Relaxed structures: Au2GeSb

One point defect at a time was put into Au2GeSb: Sb vacancy; Ge-on-Sb antisite; Au vacancy. The perfect cell has 28 atoms. Its lattice was held, and the atoms relaxed.

Au2GeSb (R-3m), relaxed in PBEsol:
{"group": "R-3m", "cell": {"a": 3.952, "c": 18.301}, "sites": [["Au", "6c", 0, 0, 0.2601], ["Ge", "3a", 0, 0, 0], ["Sb", "3b", 0, 0, 0.5]]}

Au2GeSb (R-3m), relaxed in r2SCAN+rVV10:
{"group": "R-3m", "cell": {"a": 3.942, "c": 18.521}, "sites": [["Au", "6c", 0, 0, 0.2594], ["Ge", "3a", 0, 0, 0], ["Sb", "3b", 0, 0, 0.5]]}

A neutral Sb vacancy in Au2GeSb (R-3m), 28-atom cell, relaxed in r2SCAN (doubtful: the cell's symmetry or starting geometry may have kept it from a lower structure):
{"group": "R-3", "cell": {"a": 10.479, "c": 18.654}, "sites": [["Au", "6c", 0, 0, 0.2397], ["Au", "18f", 0.0517, 0.8715, 0.9284], ["Au", "18f", 0.0609, 0.81, 0.4281], ["Ge", "3b", 0, 0, 0.5], ["Ge", "18f", 0.0046, 0.2481, 0.8167], ["Sb", "18f", 0.0553, 0.8185, 0.6629]]}

A neutral Sb vacancy in Au2GeSb (R-3m), 28-atom cell, relaxed in PBEsol (doubtful: the cell's symmetry or starting geometry may have kept it from a lower structure):
{"group": "R-3", "cell": {"a": 10.455, "c": 18.301}, "sites": [["Au", "6c", 0, 0, 0.2283], ["Au", "18f", 0.0489, 0.8717, 0.9294], ["Au", "18f", 0.0609, 0.8132, 0.4286], ["Ge", "3b", 0, 0, 0.5], ["Ge", "18f", 0.0044, 0.2524, 0.817], ["Sb", "18f", 0.0531, 0.8193, 0.6685]]}

A neutral Sb vacancy in Au2GeSb (R-3m), 28-atom cell, relaxed in r2SCAN+rVV10 (doubtful: the cell's symmetry or starting geometry may have kept it from a lower structure):
{"group": "R-3", "cell": {"a": 10.431, "c": 18.521}, "sites": [["Au", "6c", 0, 0, 0.2625], ["Au", "18f", 0.0499, 0.1793, 0.4294], ["Au", "18f", 0.0606, 0.2505, 0.9288], ["Ge", "3a", 0, 0, 0], ["Ge", "18f", 0.0058, 0.7571, 0.3169], ["Sb", "18f", 0.0538, 0.2357, 0.1636]]}

A neutral Ge-on-Sb antisite in Au2GeSb (R-3m), 28-atom cell, relaxed in r2SCAN:
{"group": "R-3", "cell": {"a": 10.479, "c": 18.654}, "sites": [["Au", "6c", 0, 0, 0.2405], ["Au", "18f", 0.0432, 0.8177, 0.9096], ["Au", "18f", 0.0516, 0.8114, 0.4252], ["Ge", "3a", 0, 0, 0], ["Ge", "3b", 0, 0, 0.5], ["Ge", "18f", 0.044, 0.803, 0.1673], ["Sb", "18f", 0.0523, 0.811, 0.6661]]}

A neutral Ge-on-Sb antisite in Au2GeSb (R-3m), 28-atom cell, relaxed in PBEsol:
{"group": "R-3", "cell": {"a": 10.455, "c": 18.301}, "sites": [["Au", "6c", 0, 0, 0.2339], ["Au", "18f", 0.0348, 0.8236, 0.9069], ["Au", "18f", 0.0536, 0.8147, 0.423], ["Ge", "3a", 0, 0, 0], ["Ge", "3b", 0, 0, 0.5], ["Ge", "18f", 0.0391, 0.7881, 0.1717], ["Sb", "18f", 0.0572, 0.8144, 0.6688]]}

A neutral Ge-on-Sb antisite in Au2GeSb (R-3m), 28-atom cell, relaxed in r2SCAN+rVV10:
{"group": "R-3", "cell": {"a": 10.431, "c": 18.521}, "sites": [["Au", "6c", 0, 0, 0.2606], ["Au", "18f", 0.0415, 0.2231, 0.4092], ["Au", "18f", 0.0519, 0.2398, 0.9249], ["Ge", "3a", 0, 0, 0], ["Ge", "3b", 0, 0, 0.5], ["Ge", "18f", 0.0428, 0.2426, 0.668], ["Sb", "18f", 0.053, 0.2415, 0.1667]]}

A neutral Au vacancy in Au2GeSb (R-3m), 28-atom cell, relaxed in r2SCAN:
{"group": "R3", "cell": {"a": 10.479, "c": 18.654}, "sites": [["Au", "3a", 0, 0, 0.7429], ["Au", "9b", 0.0508, 0.8037, 0.9229], ["Au", "9b", 0.0615, 0.8298, 0.4], ["Au", "9b", 0.1469, 0.4203, 0.2616], ["Au", "9b", 0.1571, 0.4389, 0.7484], ["Ge", "3a", 0, 0, 0.9918], ["Ge", "9b", 0.0666, 0.8219, 0.6682], ["Ge", "9b", 0.1307, 0.3998, 0.0074], ["Sb", "3a", 0, 0, 0.5065], ["Sb", "9b", 0.0602, 0.7887, 0.1547], ["Sb", "9b", 0.1476, 0.4282, 0.5033]]}

A neutral Au vacancy in Au2GeSb (R-3m), 28-atom cell, relaxed in PBEsol:
{"group": "R3", "cell": {"a": 10.455, "c": 18.301}, "sites": [["Au", "3a", 0, 0, 0.739], ["Au", "9b", 0.0491, 0.8043, 0.9217], ["Au", "9b", 0.0657, 0.832, 0.3945], ["Au", "9b", 0.1505, 0.4243, 0.2645], ["Au", "9b", 0.1678, 0.4523, 0.7527], ["Ge", "3a", 0, 0, 0.9878], ["Ge", "9b", 0.0732, 0.8189, 0.6713], ["Ge", "9b", 0.1257, 0.3907, 0.0081], ["Sb", "3a", 0, 0, 0.503], ["Sb", "9b", 0.0496, 0.6026, 0.8229], ["Sb", "9b", 0.1441, 0.4276, 0.5012]]}

A neutral Au vacancy in Au2GeSb (R-3m), 28-atom cell, relaxed in r2SCAN+rVV10:
{"group": "R3", "cell": {"a": 10.431, "c": 18.521}, "sites": [["Au", "3a", 0, 0, 0.2571], ["Au", "9b", 0.0506, 0.2276, 0.9191], ["Au", "9b", 0.06, 0.2463, 0.4046], ["Au", "9b", 0.137, 0.7172, 0.7437], ["Au", "9b", 0.1611, 0.7267, 0.2663], ["Ge", "3a", 0, 0, 0.0088], ["Ge", "9b", 0.063, 0.264, 0.66], ["Ge", "9b", 0.1547, 0.7322, 0.9982], ["Sb", "3a", 0, 0, 0.4936], ["Sb", "9b", 0.0527, 0.2395, 0.164], ["Sb", "9b", 0.1237, 0.7257, 0.5108]]}
